Relaxed structures: Zr14ReTe12

A second Re atom was put on Zr sites at different distances from the first, in Re-doped Zr5Te4. All runs used one cell of 27 atoms, in which the atoms and the lattice relaxed.

Zr14ReTe12 (I4/m), relaxed in r2SCAN:
{"group": "I4/m", "cell": {"a": 10.804, "c": 11.593}, "sites": [["Re", "2a", 0, 0, 0], ["Te", "8h", 0.0569, 0.7006, 0], ["Te", "16i", 0.06, 0.7233, 0.3301], ["Zr", "4e", 0, 0, 0.3277], ["Zr", "8h", 0.1273, 0.19, 0.5], ["Zr", "16i", 0.1212, 0.1837, 0.1512]]}

Zr14ReTe12 (I4/m), relaxed in PBEsol:
{"group": "I4/m", "cell": {"a": 10.625, "c": 11.387}, "sites": [["Re", "2a", 0, 0, 0], ["Te", "8h", 0.0529, 0.705, 0], ["Te", "16i", 0.0548, 0.7177, 0.3314], ["Zr", "4e", 0, 0, 0.3312], ["Zr", "8h", 0.1313, 0.1904, 0.5], ["Zr", "16i", 0.1255, 0.1848, 0.1572]]}

Zr13Re2Te12 (P1), close pair, relaxed in r2SCAN:
27
Lattice="5.4906 5.6058 5.7586 -5.3138 5.4557 5.7337 -5.4634 -5.5549 5.6878" pbc="T T T"
Te -2.969 -0.697 3.71
Te -0.684 2.968 3.765
Re -5.297 -5.294 5.664
Zr -2.037 1.278 5.718
Te -4.775 2.019 5.699
Zr 1.403 2.143 5.654
Te 2.086 4.912 5.715
Zr -6.672 3.438 7.283
Zr -3.426 4.12 7.367
Zr 3.474 6.886 7.45
Zr -4.037 -3.435 7.595
Te -0.642 2.987 7.628
Te -2.871 -0.765 7.8
Te -4.709 2.447 9.483
Zr -5.324 5.437 9.453
Te -2.348 5.968 9.511
Zr 1.452 2.228 9.623
Zr -8.888 -1.415 9.697
Zr -1.93 1.299 9.765
Re -0.778 9.659 10.05
Te -7.63 0.594 11.412
Zr -6.737 3.338 11.414
Te -0.502 3.238 11.473
Zr -3.304 4.051 11.543
Te -4.785 2.425 13.448
Te -2.299 6.171 13.368
Zr -5.273 5.486 13.476

Zr13Re2Te12 (P1), close pair, relaxed in PBEsol:
27
Lattice="5.3794 5.4685 5.6363 -5.2408 5.3582 5.6098 -5.3503 -5.4341 5.5797" pbc="T T T"
Te -2.975 -0.63 3.653
Te -0.612 2.987 3.697
Re -5.223 -5.244 5.525
Zr 1.433 2.093 5.543
Zr -2.014 1.33 5.592
Te -4.749 1.981 5.578
Te 2.066 4.842 5.594
Zr -6.59 3.38 7.198
Zr -3.348 3.99 7.245
Zr 3.374 6.787 7.358
Zr -3.923 -3.379 7.465
Te -0.584 2.995 7.464
Te -2.865 -0.703 7.634
Te -4.673 2.352 9.292
Zr -5.239 5.345 9.276
Te -2.253 5.821 9.324
Zr 1.435 2.144 9.405
Zr -8.698 -1.423 9.455
Zr -1.911 1.33 9.513
Re -0.894 9.337 9.751
Te -7.495 0.556 11.173
Te -0.478 3.167 11.25
Zr -6.651 3.298 11.161
Zr -3.258 3.934 11.312
Te -2.221 6.003 13.093
Te -4.797 2.346 13.201
Zr -5.202 5.385 13.175

Zr13Re2Te12 (I4), middle pair, relaxed in r2SCAN:
{"group": "I4", "cell": {"a": 10.643, "c": 11.834}, "sites": [["Re", "2a", 0, 0, 0.0242], ["Re", "2a", 0, 0, 0.6426], ["Te", "8c", 0.0583, 0.7188, 0.6675], ["Te", "8c", 0.0584, 0.7184, 0.9991], ["Te", "8c", 0.0634, 0.7173, 0.3333], ["Zr", "2a", 0, 0, 0.3332], ["Zr", "8c", 0.1115, 0.1739, 0.8335], ["Zr", "8c", 0.1201, 0.1859, 0.5034], ["Zr", "8c", 0.1201, 0.1859, 0.1631]]}

Zr13Re2Te12 (I4), middle pair, relaxed in PBEsol:
{"group": "I4", "cell": {"a": 10.495, "c": 11.538}, "sites": [["Re", "2a", 0, 0, 0.0192], ["Re", "2a", 0, 0, 0.6472], ["Te", "8c", 0.0544, 0.7152, 0.999], ["Te", "8c", 0.0545, 0.7142, 0.6676], ["Te", "8c", 0.0583, 0.7134, 0.3334], ["Zr", "2a", 0, 0, 0.3336], ["Zr", "8c", 0.1173, 0.1767, 0.833], ["Zr", "8c", 0.1247, 0.1864, 0.1636], ["Zr", "8c", 0.1247, 0.1864, 0.5034]]}

Zr13Re2Te12 (Cm), far pair, relaxed in r2SCAN:
{"group": "Cm", "cell": {"a": 15.208, "b": 11.635, "c": 10.759, "beta": 134.59}, "sites": [["Re", "2a", 0.0858, 0.5, 0.2409], ["Re", "2a", 0.4941, 0.5, 0.9849], ["Te", "2a", 0.0619, 0, 0.7699], ["Te", "2a", 0.2136, 0.5, 0.6454], ["Te", "2a", 0.3158, 0, 0.3675], ["Te", "2a", 0.4355, 0.5, 0.2509], ["Te", "4b", 0.0647, 0.3308, 0.7916], ["Te", "4b", 0.2252, 0.1673, 0.6648], ["Te", "4b", 0.2628, 0.3313, 0.3363], ["Te", "4b", 0.4492, 0.1738, 0.2284], ["Zr", "2a", 0.1853, 0.5, 0.0726], ["Zr", "2a", 0.3221, 0, 0.9528], ["Zr", "2a", 0.3728, 0, 0.6761], ["Zr", "4b", 0.1143, 0.1347, 0.2898], ["Zr", "4b", 0.1911, 0.1517, 0.0709], ["Zr", "4b", 0.3174, 0.351, 0.9407], ["Zr", "4b", 0.3847, 0.342, 0.6982], ["Zr", "4b", 0.4973, 0.1708, 0.9987]]}

Zr13Re2Te12 (Cm), far pair, relaxed in PBEsol:
{"group": "Cm", "cell": {"a": 14.917, "b": 11.378, "c": 10.529, "beta": 134.61}, "sites": [["Re", "2a", 0.1038, 0.5, 0.2748], ["Re", "2a", 0.492, 0.5, 0.9926], ["Te", "2a", 0.0561, 0, 0.767], ["Te", "2a", 0.197, 0.5, 0.632], ["Te", "2a", 0.3204, 0, 0.3691], ["Te", "2a", 0.4423, 0.5, 0.2346], ["Te", "4b", 0.0567, 0.3282, 0.7785], ["Te", "4b", 0.2189, 0.1647, 0.6628], ["Te", "4b", 0.2746, 0.3377, 0.339], ["Te", "4b", 0.4528, 0.1735, 0.2369], ["Zr", "2a", 0.1885, 0.5, 0.0619], ["Zr", "2a", 0.3173, 0, 0.955], ["Zr", "2a", 0.3714, 0, 0.6779], ["Zr", "4b", 0.1272, 0.1449, 0.3042], ["Zr", "4b", 0.1906, 0.1553, 0.0696], ["Zr", "4b", 0.311, 0.3419, 0.9338], ["Zr", "4b", 0.3741, 0.3429, 0.6895], ["Zr", "4b", 0.4998, 0.1659, 0.0033]]}
